Relaxed structures: HfZr4NbN6

One point defect at a time was put into HfZr4NbN6: N vacancy (site 1 of 6); Zr vacancy (site 2 of 4); Zr vacancy (site 3 of 4). The perfect cell has 36 atoms. Its lattice was held, and the atoms relaxed.

A neutral N vacancy (site 1 of 6) in HfZr4NbN6 (P3m1), 36-atom cell, relaxed in r2SCAN:
{"group": "P31m", "cell": {"a": 5.567, "c": 15.752}, "sites": [["Hf", "3c", 0, 0.3342, 0.5811], ["N", "1a", 0, 0, 0.5001], ["N", "2b", "1/3", "2/3", 0.0037], ["N", "2b", "1/3", "2/3", 0.5], ["N", "3c", 0, 0.3321, 0.8333], ["N", "3c", 0, 0.3388, 0.3298], ["N", "3c", 0, 0.6679, 0.6615], ["N", "3c", 0, 0.6739, 0.1713], ["Nb", "1a", 0, 0, 0.2566], ["Nb", "2b", "1/3", "2/3", 0.2475], ["Zr", "1a", 0, 0, 0.7504], ["Zr", "2b", "1/3", "2/3", 0.75], ["Zr", "3c", 0, 0.3435, 0.0892], ["Zr", "3c", 0, 0.6574, 0.9175], ["Zr", "3c", 0, 0.6666, 0.4119]]}

A neutral N vacancy (site 1 of 6) in HfZr4NbN6 (P3m1), 36-atom cell, relaxed in PBEsol:
{"group": "P31m", "cell": {"a": 5.526, "c": 15.647}, "sites": [["Hf", "3c", 0, 0.3339, 0.5809], ["N", "1a", 0, 0, 0.4994], ["N", "2b", "1/3", "2/3", 0.0036], ["N", "2b", "1/3", "2/3", 0.4994], ["N", "3c", 0, 0.3318, 0.8337], ["N", "3c", 0, 0.3356, 0.3292], ["N", "3c", 0, 0.668, 0.6623], ["N", "3c", 0, 0.6718, 0.1713], ["Nb", "1a", 0, 0, 0.253], ["Nb", "2b", "1/3", "2/3", 0.2488], ["Zr", "1a", 0, 0, 0.7507], ["Zr", "2b", "1/3", "2/3", 0.7498], ["Zr", "3c", 0, 0.3451, 0.0896], ["Zr", "3c", 0, 0.6557, 0.917], ["Zr", "3c", 0, 0.6664, 0.4125]]}

A neutral Zr vacancy (site 2 of 4) in HfZr4NbN6 (P3m1), 36-atom cell, relaxed in r2SCAN:
{"group": "P31m", "cell": {"a": 5.567, "c": 15.752}, "sites": [["Hf", "3c", 0, 0.3247, 0.5848], ["N", "1a", 0, 0, 0.0048], ["N", "1a", 0, 0, 0.4997], ["N", "2b", "1/3", "2/3", 0.0019], ["N", "2b", "1/3", "2/3", 0.5012], ["N", "3c", 0, 0.3331, 0.3309], ["N", "3c", 0, 0.3461, 0.8354], ["N", "3c", 0, 0.654, 0.6597], ["N", "3c", 0, 0.6643, 0.1699], ["Nb", "1a", 0, 0, 0.2497], ["Nb", "2b", "1/3", "2/3", 0.2512], ["Zr", "2b", "1/3", "2/3", 0.7513], ["Zr", "3c", 0, 0.3316, 0.0873], ["Zr", "3c", 0, 0.6673, 0.4126], ["Zr", "3c", 0, 0.679, 0.9145]]}

A neutral Zr vacancy (site 2 of 4) in HfZr4NbN6 (P3m1), 36-atom cell, relaxed in PBEsol:
{"group": "P31m", "cell": {"a": 5.526, "c": 15.647}, "sites": [["Hf", "3c", 0, 0.3247, 0.5846], ["N", "1a", 0, 0, 0.0043], ["N", "1a", 0, 0, 0.499], ["N", "2b", "1/3", "2/3", 0.0016], ["N", "2b", "1/3", "2/3", 0.5008], ["N", "3c", 0, 0.3335, 0.3302], ["N", "3c", 0, 0.3447, 0.8353], ["N", "3c", 0, 0.6555, 0.6608], ["N", "3c", 0, 0.6653, 0.1705], ["Nb", "1a", 0, 0, 0.2501], ["Nb", "2b", "1/3", "2/3", 0.2508], ["Zr", "2b", "1/3", "2/3", 0.7507], ["Zr", "3c", 0, 0.3322, 0.0871], ["Zr", "3c", 0, 0.6671, 0.413], ["Zr", "3c", 0, 0.6775, 0.9149]]}

A neutral Zr vacancy (site 3 of 4) in HfZr4NbN6 (P3m1), 36-atom cell, relaxed in r2SCAN:
{"group": "P31m", "cell": {"a": 5.567, "c": 15.752}, "sites": [["Hf", "3c", 0, 0.676, 0.5792], ["N", "1a", 0, 0, 0.1647], ["N", "1a", 0, 0, 0.6607], ["N", "2b", "1/3", "2/3", 0.1754], ["N", "2b", "1/3", "2/3", 0.6602], ["N", "3c", 0, 0.3361, 0.0039], ["N", "3c", 0, 0.3489, 0.5015], ["N", "3c", 0, 0.6553, 0.33], ["N", "3c", 0, 0.6663, 0.8328], ["Nb", "3c", 0, 0.2976, 0.2558], ["Zr", "1a", 0, 0, 0.9214], ["Zr", "2b", "1/3", "2/3", 0.4122], ["Zr", "2b", "1/3", "2/3", 0.9172], ["Zr", "3c", 0, 0.3296, 0.7476], ["Zr", "3c", 0, 0.6613, 0.0863]]}

A neutral Zr vacancy (site 3 of 4) in HfZr4NbN6 (P3m1), 36-atom cell, relaxed in PBEsol:
{"group": "P31m", "cell": {"a": 5.526, "c": 15.647}, "sites": [["Hf", "3c", 0, 0.6755, 0.5786], ["N", "1a", 0, 0, 0.1668], ["N", "1a", 0, 0, 0.6617], ["N", "2b", "1/3", "2/3", 0.1759], ["N", "2b", "1/3", "2/3", 0.6605], ["N", "3c", 0, 0.335, 0.0041], ["N", "3c", 0, 0.3465, 0.5008], ["N", "3c", 0, 0.66, 0.3291], ["N", "3c", 0, 0.6664, 0.8332], ["Nb", "3c", 0, 0.3076, 0.2545], ["Zr", "1a", 0, 0, 0.9203], ["Zr", "2b", "1/3", "2/3", 0.4116], ["Zr", "2b", "1/3", "2/3", 0.9175], ["Zr", "3c", 0, 0.3315, 0.7481], ["Zr", "3c", 0, 0.6622, 0.0877]]}
